Relaxed structures: NiPd

The outermost plane of Ni on both faces of a (110) film of NiPd was replaced by Co, Cu or Au. The film has 8 atoms in its cell. They relaxed, at the in-plane lattice that an earlier step gave it.

A (110) film of NiPd, about 8 Å thick ({100} on the underlying cubic axes), spin-polarized, relaxed in PBEsol:
8
Lattice="3.5554 0 0 0 3.767 0 0 0 18.6522" pbc="T T F"
Pd 0 1.884 6.462
Ni 1.778 0 6.653
Pd 0 0 8.39
Ni 1.778 1.884 8.355
Ni 1.778 0 10.297
Pd 0 1.884 10.263
Ni 1.778 1.884 11.999
Pd 0 0 12.191

A (110) film of NiPd, about 8 Å thick ({100} on the underlying cubic axes), with Co for the outermost Ni, spin-polarized, relaxed in PBEsol:
8
Lattice="3.5554 0 0 0 3.767 0 0 0 18.729" pbc="T T F"
Pd 0 1.884 6.489
Co 1.778 0 6.675
Ni 1.778 1.884 8.347
Pd 0 0 8.425
Pd 0 1.884 10.304
Ni 1.778 0 10.382
Co 1.778 1.884 12.054
Pd 0 0 12.24

A (110) film of NiPd, about 8 Å thick ({100} on the underlying cubic axes), with Cu for the outermost Ni, spin-polarized, relaxed in PBEsol:
8
Lattice="3.5554 0 0 0 3.767 0 0 0 18.729" pbc="T T F"
Pd 0 1.884 6.509
Cu 1.778 0 6.607
Pd 0 0 8.434
Ni 1.778 1.884 8.416
Ni 1.778 0 10.313
Pd 0 1.884 10.295
Cu 1.778 1.884 12.122
Pd 0 0 12.22

A (110) film of NiPd, about 8 Å thick ({100} on the underlying cubic axes), with Au for the outermost Ni, spin-polarized, relaxed in PBEsol:
8
Lattice="3.5554 0 0 0 3.767 0 0 0 18.729" pbc="T T F"
Au 1.778 0 6.287
Pd 0 1.884 6.486
Pd 0 0 8.426
Ni 1.778 1.884 8.439
Ni 1.778 0 10.29
Pd 0 1.884 10.303
Pd 0 0 12.243
Au 1.778 1.884 12.442
